Relaxed structures: GaAl2PAs2

Hydrostatic pressure was applied to GaAl2PAs2. The atoms and the lattice relaxed at each pressure.

GaAl2PAs2 (P3m1), at 0.5 GPa, relaxed in PBEsol (VASP):
{"group": "P3m1", "cell": {"a": 3.955, "c": 9.677}, "sites": [["Al", "1b", "1/3", "2/3", 0.6607], ["Al", "1c", "2/3", "1/3", 0.3399], ["As", "1a", 0, 0, 0.7474], ["As", "1c", "2/3", "1/3", 0.0864], ["Ga", "1a", 0, 0, 0.9998], ["P", "1b", "1/3", "2/3", 0.4158]]}

GaAl2PAs2 (P3m1), at 1 GPa, relaxed in PBEsol (VASP):
{"group": "P3m1", "cell": {"a": 3.947, "c": 9.657}, "sites": [["Al", "1b", "1/3", "2/3", 0.6606], ["Al", "1c", "2/3", "1/3", 0.3399], ["As", "1a", 0, 0, 0.7474], ["As", "1c", "2/3", "1/3", 0.0865], ["Ga", "1a", 0, 0, 0.9998], ["P", "1b", "1/3", "2/3", 0.4157]]}

GaAl2PAs2 (P3m1), at 2 GPa, relaxed in PBEsol (VASP):
{"group": "P3m1", "cell": {"a": 3.931, "c": 9.617}, "sites": [["Al", "1b", "1/3", "2/3", 0.6606], ["Al", "1c", "2/3", "1/3", 0.3399], ["As", "1a", 0, 0, 0.7475], ["As", "1c", "2/3", "1/3", 0.0865], ["Ga", "1a", 0, 0, 0.9998], ["P", "1b", "1/3", "2/3", 0.4156]]}
